Relaxed structures: SnGeSi

One point defect at a time was put into SnGeSi: Sn-on-Si antisite (next to 2 Ge, 1 Si and 1 Sn); Sn vacancy (next to 2 Ge, 1 Si and 1 Sn). The perfect cell has 24 atoms. Its lattice was held, and the atoms relaxed.

SnGeSi (Pm), relaxed in PBE (GPAW):
{"group": "Pm", "cell": {"a": 5.957, "b": 4.211, "c": 12.656, "beta": 90.13}, "sites": [["Ge", "1a", 0.0256, 0, 0.6722], ["Ge", "1a", 0.0292, 0, 0.9988], ["Ge", "1a", 0.2677, 0, 0.1633], ["Ge", "1a", 0.2699, 0, 0.8351], ["Si", "1a", 0.2235, 0, 0.5034], ["Si", "1b", 0.4933, 0.5, 0.169], ["Si", "1b", 0.4942, 0.5, 0.8379], ["Si", "1b", 0.7214, 0.5, 0.3212], ["Sn", "1a", 0.9797, 0, 0.3288], ["Sn", "1b", 0.4791, 0.5, 0.4927], ["Sn", "1b", 0.7581, 0.5, 0.6742], ["Sn", "1b", 0.7583, 0.5, 0.0035]]}

A neutral Sn-on-Si antisite (next to 2 Ge, 1 Si and 1 Sn) in SnGeSi (Pm), 24-atom cell, relaxed in PBE (GPAW):
24
Lattice="-5.957 4.2109 -0.0068 5.957 4.2109 0.0068 -0.0143 -4.2109 -12.6563" pbc="T T T"
Sn 1.431 2.105 -12.596
Ge -1.502 -0.122 -10.6
Ge 4.455 0.122 -10.593
Sn -2.945 2.105 -10.533
Si 3.024 2.105 -10.517
Si 1.659 2.105 -8.601
Sn 0.109 0.006 -8.447
Si -4.37 2.105 -8.405
Sn 0.109 4.205 -8.447
Sn 3.099 2.105 -6.443
Si -1.359 0.007 -6.266
Sn -2.87 2.105 -6.315
Si -1.359 4.204 -6.266
Sn 1.422 2.105 -4.183
Ge -0.163 0.003 -4.146
Sn -4.549 2.105 -4.067
Ge -0.163 4.208 -4.146
Si 3.014 2.105 -2.144
Ge -1.63 4.214 -2.108
Ge 4.327 4.208 -2.101
Si -2.952 2.105 -2.03
Sn 1.392 2.105 -0.138
Ge -0.169 4.211 -0.065
Ge 5.788 4.211 -0.059

A neutral Sn vacancy (next to 2 Ge, 1 Si and 1 Sn) in SnGeSi (Pm), 24-atom cell, relaxed in PBE (GPAW):
23
Lattice="-5.957 4.2109 -0.0068 5.957 4.2109 0.0068 -0.0143 -4.2109 -12.6563" pbc="T T T"
Sn 1.422 -2.105 -12.553
Si 2.959 2.105 -10.666
Ge -1.619 0.01 -10.594
Ge 4.338 -0.01 -10.587
Si -3.02 2.105 -10.334
Si 1.627 2.105 -8.669
Sn 0.056 0.007 -8.424
Sn 0.056 4.204 -8.424
Si -4.297 2.105 -8.258
Sn 3.065 2.105 -6.433
Si -1.332 -0.021 -6.14
Si -1.332 4.232 -6.14
Sn -2.937 2.105 -5.745
Ge 0.087 -0.385 -4.161
Ge 0.087 4.596 -4.161
Sn 1.319 2.105 -4.129
Si -2.929 2.105 -2.64
Ge -1.582 4.249 -2.243
Ge 4.375 4.172 -2.236
Si 2.99 2.105 -2.07
Sn 1.487 6.316 -0.317
Ge -0.23 4.216 -0.081
Ge 5.727 4.206 -0.074
